Relaxed structures: LaCrGe3

Biaxial strain was applied to LaCrGe3 in the (11-20) plane. Positive strain is tensile. The atoms and the rest of the lattice relaxed, so that the only stress is the imposed one.

LaCrGe3 (P63/mmc), -1.5% biaxial strain in the (11-20) plane, spin-polarized, relaxed in PBE (GPAW):
{"group": "Cmcm", "cell": {"a": 6.26, "b": 10.596, "c": 5.672}, "sites": [["Cr", "4a", 0, 0, 0], ["Ge", "4c", 0, 0.1919, 0.75], ["Ge", "8g", 0.2122, 0.406, 0.75], ["La", "4c", 0, 0.3305, 0.25]]}

LaCrGe3 (P63/mmc), +1.5% biaxial strain in the (11-20) plane, spin-polarized, relaxed in PBE (GPAW):
{"group": "Cmcm", "cell": {"a": 6.165, "b": 10.918, "c": 5.845}, "sites": [["Cr", "4a", 0, 0, 0], ["Ge", "4c", 0, 0.1907, 0.25], ["Ge", "8g", 0.2142, 0.4026, 0.25], ["La", "4c", 0, 0.3366, 0.75]]}

LaCrGe3 (P63/mmc), +3% biaxial strain in the (11-20) plane, spin-polarized, relaxed in PBE (GPAW):
{"group": "Cmcm", "cell": {"a": 6.121, "b": 11.08, "c": 5.931}, "sites": [["Cr", "4a", 0, 0, 0], ["Ge", "4c", 0, 0.1902, 0.25], ["Ge", "8g", 0.2153, 0.4007, 0.25], ["La", "4c", 0, 0.3402, 0.75]]}

LaCrGe3 (P63/mmc), +3% biaxial strain in the (11-20) plane, other dimensions held, spin-polarized, relaxed in PBE (GPAW):
{"group": "Cmcm", "cell": {"a": 6.211, "b": 11.08, "c": 5.931}, "sites": [["Cr", "4a", 0, 0, 0], ["Ge", "4c", 0, 0.1906, 0.25], ["Ge", "8g", 0.2142, 0.4021, 0.25], ["La", "4c", 0, 0.3376, 0.75]]}
